Relaxed structures: Ta2NbAl9

In Ta2NbAl9, one Al atom in 36 (site 4 of 4) was replaced by Si, Fe or Pb. All runs used one cell of 48 atoms, in which the atoms and the lattice relaxed.

Ta2NbAl9 (I4/mmm), relaxed in r2SCAN:
{"group": "I4/mmm", "cell": {"a": 3.835, "c": 25.589}, "sites": [["Al", "2b", 0, 0, 0.5], ["Al", "4d", 0, 0.5, 0.25], ["Al", "4e", 0, 0, 0.1665], ["Al", "8g", 0, 0.5, 0.0837], ["Nb", "2a", 0, 0, 0], ["Ta", "4e", 0, 0, 0.3331]]}

Ta2NbAl9 (I4/mmm), relaxed in PBEsol:
{"group": "I4/mmm", "cell": {"a": 3.827, "c": 25.572}, "sites": [["Al", "2b", 0, 0, 0.5], ["Al", "4d", 0, 0.5, 0.25], ["Al", "4e", 0, 0, 0.1665], ["Al", "8g", 0, 0.5, 0.0836], ["Nb", "2a", 0, 0, 0], ["Ta", "4e", 0, 0, 0.3331]]}

Ta2NbAl9 (I4/mmm), relaxed in HSE06:
{"group": "I4/mmm", "cell": {"a": 3.833, "c": 25.641}, "sites": [["Al", "2b", 0, 0, 0.5], ["Al", "4d", 0, 0.5, 0.25], ["Al", "4e", 0, 0, 0.1664], ["Al", "8g", 0, 0.5, 0.0836], ["Nb", "2a", 0, 0, 0], ["Ta", "4e", 0, 0, 0.3331]]}

Si substituting for Al (site 4 of 4) in Ta2NbAl9 (I4/mmm), 1 in 36, relaxed in r2SCAN:
{"group": "C2/m", "cell": {"a": 10.827, "b": 10.827, "c": 13.079, "beta": 101.94}, "sites": [["Al", "2a", 0, 0, 0], ["Al", "4e", 0.25, 0.25, 0], ["Al", "4h", 0, 0.125, 0.5], ["Al", "4h", 0, 0.3749, 0.5], ["Al", "4i", 0.1665, 0, 0.6661], ["Al", "4i", 0.1666, 0.5, 0.6663], ["Al", "8j", 0.0824, 0.3754, 0.8311], ["Al", "8j", 0.0835, 0.2499, 0.3338], ["Al", "8j", 0.0835, 0.1253, 0.8328], ["Al", "8j", 0.1669, 0.3754, 0.1689], ["Al", "8j", 0.1671, 0.1253, 0.1672], ["Al", "8j", 0.2499, 0.125, 0.4998], ["Nb", "4g", 0, 0.2557, 0], ["Nb", "4i", 0.2442, 0.5, 0], ["Si", "2b", 0, 0.5, 0], ["Ta", "4i", 0.0831, 0, 0.3328], ["Ta", "4i", 0.0837, 0.5, 0.3345], ["Ta", "8j", 0.1666, 0.2499, 0.6663]]}

Si substituting for Al (site 4 of 4) in Ta2NbAl9 (I4/mmm), 1 in 36, relaxed in PBEsol:
{"group": "C2/m", "cell": {"a": 10.805, "b": 10.805, "c": 13.069, "beta": 101.92}, "sites": [["Al", "2a", 0, 0, 0], ["Al", "4e", 0.25, 0.25, 0], ["Al", "4h", 0, 0.125, 0.5], ["Al", "4h", 0, 0.3749, 0.5], ["Al", "4i", 0.1665, 0, 0.6662], ["Al", "4i", 0.1667, 0.5, 0.6664], ["Al", "8j", 0.0824, 0.3754, 0.8313], ["Al", "8j", 0.0834, 0.2499, 0.3337], ["Al", "8j", 0.0836, 0.1253, 0.833], ["Al", "8j", 0.1668, 0.3754, 0.1687], ["Al", "8j", 0.167, 0.1253, 0.167], ["Al", "8j", 0.2499, 0.125, 0.4998], ["Nb", "4g", 0, 0.2561, 0], ["Nb", "4i", 0.2439, 0.5, 0], ["Si", "2b", 0, 0.5, 0], ["Ta", "4i", 0.0831, 0, 0.3327], ["Ta", "4i", 0.0837, 0.5, 0.3345], ["Ta", "8j", 0.1666, 0.2499, 0.6663]]}

Si substituting for Al (site 4 of 4) in Ta2NbAl9 (I4/mmm), 1 in 36, relaxed in HSE06:
{"group": "C2/m", "cell": {"a": 10.82, "b": 10.821, "c": 13.103, "beta": 101.92}, "sites": [["Al", "2a", 0, 0, 0], ["Al", "4e", 0.25, 0.25, 0], ["Al", "4h", 0, 0.125, 0.5], ["Al", "4h", 0, 0.3749, 0.5], ["Al", "4i", 0.1665, 0, 0.6663], ["Al", "4i", 0.1667, 0.5, 0.6664], ["Al", "8j", 0.0824, 0.3754, 0.8313], ["Al", "8j", 0.0834, 0.2499, 0.3337], ["Al", "8j", 0.0836, 0.1253, 0.8329], ["Al", "8j", 0.1668, 0.3754, 0.1687], ["Al", "8j", 0.1671, 0.1253, 0.1671], ["Al", "8j", 0.2499, 0.125, 0.4998], ["Nb", "4g", 0, 0.2557, 0], ["Nb", "4i", 0.2443, 0.5, 0], ["Si", "2b", 0, 0.5, 0], ["Ta", "4i", 0.0831, 0, 0.3326], ["Ta", "4i", 0.0837, 0.5, 0.3344], ["Ta", "8j", 0.1666, 0.2499, 0.6664]]}

Fe substituting for Al (site 4 of 4) in Ta2NbAl9 (I4/mmm), 1 in 36, spin-polarized, relaxed in r2SCAN:
{"group": "C2/m", "cell": {"a": 10.853, "b": 10.853, "c": 13.057, "beta": 102.0}, "sites": [["Al", "2b", 0, 0.5, 0], ["Al", "4e", 0.25, 0.25, 0], ["Al", "4h", 0, 0.125, 0.5], ["Al", "4h", 0, 0.375, 0.5], ["Al", "4i", 0.1668, 0, 0.6685], ["Al", "4i", 0.1674, 0.5, 0.6685], ["Al", "8j", 0.0829, 0.2497, 0.3315], ["Al", "8j", 0.0832, 0.375, 0.8329], ["Al", "8j", 0.0833, 0.1244, 0.8356], ["Al", "8j", 0.1654, 0.1244, 0.1644], ["Al", "8j", 0.1668, 0.375, 0.1671], ["Al", "8j", 0.25, 0.125, 0.4999], ["Fe", "2a", 0, 0, 0], ["Nb", "4g", 0, 0.2521, 0], ["Nb", "4i", 0.2479, 0.5, 0], ["Ta", "4i", 0.0832, 0, 0.3332], ["Ta", "4i", 0.0837, 0.5, 0.3344], ["Ta", "8j", 0.1666, 0.2499, 0.6664]]}

Fe substituting for Al (site 4 of 4) in Ta2NbAl9 (I4/mmm), 1 in 36, spin-polarized, relaxed in PBEsol:
{"group": "C2/m", "cell": {"a": 10.822, "b": 10.822, "c": 13.049, "beta": 101.97}, "sites": [["Al", "2b", 0, 0.5, 0], ["Al", "4e", 0.25, 0.25, 0], ["Al", "4h", 0, 0.1251, 0.5], ["Al", "4h", 0, 0.375, 0.5], ["Al", "4i", 0.1667, 0, 0.6688], ["Al", "4i", 0.1677, 0.5, 0.6687], ["Al", "8j", 0.0826, 0.1234, 0.8365], ["Al", "8j", 0.0828, 0.2495, 0.3312], ["Al", "8j", 0.0836, 0.3747, 0.8331], ["Al", "8j", 0.1643, 0.1235, 0.1635], ["Al", "8j", 0.167, 0.3747, 0.1668], ["Al", "8j", 0.25, 0.3749, 0.5], ["Fe", "2a", 0, 0, 0], ["Nb", "4g", 0, 0.2513, 0], ["Nb", "4i", 0.2487, 0.5, 0], ["Ta", "4i", 0.0834, 0, 0.3335], ["Ta", "4i", 0.0836, 0.5, 0.3341], ["Ta", "8j", 0.1666, 0.25, 0.6663]]}

Fe substituting for Al (site 4 of 4) in Ta2NbAl9 (I4/mmm), 1 in 36, spin-polarized, relaxed in HSE06:
{"group": "C2/m", "cell": {"a": 10.851, "b": 10.851, "c": 13.088, "beta": 101.97}, "sites": [["Al", "2b", 0, 0.5, 0], ["Al", "4e", 0.25, 0.25, 0], ["Al", "4h", 0, 0.125, 0.5], ["Al", "4h", 0, 0.375, 0.5], ["Al", "4i", 0.1669, 0, 0.6684], ["Al", "4i", 0.1673, 0.5, 0.6684], ["Al", "8j", 0.0829, 0.2498, 0.3316], ["Al", "8j", 0.0831, 0.3751, 0.8332], ["Al", "8j", 0.0836, 0.1247, 0.8354], ["Al", "8j", 0.1659, 0.1247, 0.1646], ["Al", "8j", 0.1666, 0.3752, 0.1668], ["Al", "8j", 0.25, 0.125, 0.5], ["Fe", "2a", 0, 0, 0], ["Nb", "4g", 0, 0.2525, 0], ["Nb", "4i", 0.2475, 0.5, 0], ["Ta", "4i", 0.0832, 0, 0.333], ["Ta", "4i", 0.0837, 0.5, 0.3344], ["Ta", "8j", 0.1666, 0.2499, 0.6665]]}

Pb substituting for Al (site 4 of 4) in Ta2NbAl9 (I4/mmm), 1 in 36, relaxed in r2SCAN:
{"group": "C2/m", "cell": {"a": 10.907, "b": 10.907, "c": 13.125, "beta": 101.99}, "sites": [["Al", "2a", 0, 0, 0], ["Al", "4e", 0.25, 0.25, 0], ["Al", "4h", 0, 0.1248, 0.5], ["Al", "4h", 0, 0.375, 0.5], ["Al", "4i", 0.1656, 0, 0.665], ["Al", "4i", 0.1669, 0.5, 0.6651], ["Al", "8j", 0.0819, 0.124, 0.8316], ["Al", "8j", 0.0838, 0.2494, 0.3351], ["Al", "8j", 0.0849, 0.372, 0.8276], ["Al", "8j", 0.1661, 0.124, 0.1684], ["Al", "8j", 0.1711, 0.3719, 0.1724], ["Al", "8j", 0.2499, 0.1249, 0.5001], ["Nb", "4g", 0, 0.2447, 0], ["Nb", "4i", 0.2447, 0, 0], ["Pb", "2b", 0, 0.5, 0], ["Ta", "4i", 0.0834, 0.5, 0.3337], ["Ta", "4i", 0.0838, 0, 0.335], ["Ta", "8j", 0.1662, 0.2501, 0.6649]]}

Pb substituting for Al (site 4 of 4) in Ta2NbAl9 (I4/mmm), 1 in 36, relaxed in PBEsol:
{"group": "C2/m", "cell": {"a": 10.882, "b": 10.882, "c": 13.113, "beta": 101.97}, "sites": [["Al", "2b", 0, 0.5, 0], ["Al", "4e", 0.25, 0.25, 0], ["Al", "4h", 0, 0.125, 0.5], ["Al", "4h", 0, 0.3752, 0.5], ["Al", "4i", 0.1656, 0.5, 0.6651], ["Al", "4i", 0.167, 0, 0.6652], ["Al", "8j", 0.0819, 0.376, 0.8317], ["Al", "8j", 0.0837, 0.2506, 0.335], ["Al", "8j", 0.0849, 0.1279, 0.8279], ["Al", "8j", 0.1661, 0.376, 0.1683], ["Al", "8j", 0.1709, 0.128, 0.1721], ["Al", "8j", 0.2499, 0.3751, 0.5001], ["Nb", "4g", 0, 0.2556, 0], ["Nb", "4i", 0.2443, 0.5, 0], ["Pb", "2a", 0, 0, 0], ["Ta", "4i", 0.0833, 0, 0.3336], ["Ta", "4i", 0.0838, 0.5, 0.335], ["Ta", "8j", 0.1663, 0.2499, 0.665]]}

Pb substituting for Al (site 4 of 4) in Ta2NbAl9 (I4/mmm), 1 in 36, relaxed in HSE06:
{"group": "C2/m", "cell": {"a": 10.899, "b": 10.899, "c": 13.146, "beta": 101.96}, "sites": [["Al", "2a", 0, 0, 0], ["Al", "4e", 0.25, 0.25, 0], ["Al", "4h", 0, 0.1248, 0.5], ["Al", "4h", 0, 0.375, 0.5], ["Al", "4i", 0.1656, 0, 0.6653], ["Al", "4i", 0.167, 0.5, 0.6654], ["Al", "8j", 0.082, 0.124, 0.832], ["Al", "8j", 0.0837, 0.2493, 0.3348], ["Al", "8j", 0.0849, 0.3721, 0.8279], ["Al", "8j", 0.166, 0.124, 0.168], ["Al", "8j", 0.1709, 0.372, 0.1721], ["Al", "8j", 0.2499, 0.1249, 0.5], ["Nb", "4g", 0, 0.2451, 0], ["Nb", "4i", 0.2451, 0, 0], ["Pb", "2b", 0, 0.5, 0], ["Ta", "4i", "1/12", 0.5, 0.3336], ["Ta", "4i", 0.0837, 0, 0.3347], ["Ta", "8j", 0.1663, 0.2501, 0.6652]]}
